Crystal record: Co2Cu4AgPt (Pmm2)

Co2Cu4AgPt was modelled from Co2Cu5Al (Pmm2; itself made from Cu by substitution) by replacing 20% of the Cu by Ag in an ordered pattern, then replacing Al by Pt.

How was it computed?
We optimised the atoms and lattice with plane-wave PBEsol in VASP, keeping the symmetry. We then ran OFR2 (VASP) and r2SCAN (VASP) on the result. For comparison we relaxed it with the machine-learned potential MACE-MPA-0.

Computing times, on virtual CPUs of a shared Intel Xeon server
Method | k-points | One run
PBEsol (VASP) | 14×11×4 | not given
OFR2 (VASP) | 14×11×4 | not given
r2SCAN (VASP) | 14×11×4 | not given
MACE-MPA-0 | n/a | under 1 s on 1 CPU
PBEsol+DMFT (w2dynamics) | 14×10×4 | 7.2 min on 16 CPUs
One run is the wall time to compute the 8-atom cell from scratch, at fixed geometry with those k-points, plus any analysis of its bands, orbitals and charges, which differs between methods. DMFT's k-points and times are for primitive cells, which can have fewer atoms, and one run covers its bands and all the iterations of its loop.

OFR2 is an orbital-free form of r2SCAN, made for metals, which takes the density's Laplacian in place of the kinetic energy density. The density of states is a broadened average over interpolated bands, and can be 20% or more from the value at the Fermi level itself. The spins were started parallel, and another order may lie lower.

Where are the atoms?
The crystal is orthorhombic (Pmm2). Its primitive cell in extended XYZ format, in Å:
8
Lattice="2.6303 0 0 0 3.5924 0 0 0 10.4696" pbc="T T T"
Pt 1.315 1.796 3.998
Co 0 0 5.268
Co 1.315 1.796 1.442
Ag 0 0 10.446
Cu 1.315 1.796 9.02
Cu 0 0 7.763
Cu 1.315 1.796 6.564
Cu 0 0 2.614

What does the calculation predict?
Property | Method and value
Formation energy (eV/atom) | PBEsol gives 0.119, MACE-MPA-0 gives 0.115
Spin moment per atom (μB) | PBEsol gives 0.46, OFR2 gives 0.48, r2SCAN gives 0.52
Volume per atom (Å³) | PBEsol gives 12.37, MACE-MPA-0 gives 13.11
Bulk modulus (GPa) | MACE-MPA-0 gives 139
Density of states at E_F (states/eV per atom) | PBEsol gives 0.84, OFR2 gives 0.67, r2SCAN gives 0.52

It has no band gap in PBEsol, and the states at the Fermi level are mainly Co d. Dynamical mean-field theory (PBEsol+DMFT in w2dynamics; U = 7.3 eV and J = 0.88 eV on Co d) describes the paramagnet at 600 K. Such results depend on U and J. The paramagnet is a metal whose quasiparticles are damped, so its mass enhancement is rough. It has a mass enhancement of 4.6 and unscreened d moments of up to 1.6 μB.

What is known of its stability?
At 0 K, MACE-MPA-0 finds it unstable, with imaginary vibration in a supercell of 64 atoms (down to 72i cm⁻¹). In PBEsol it is unstable against its elements.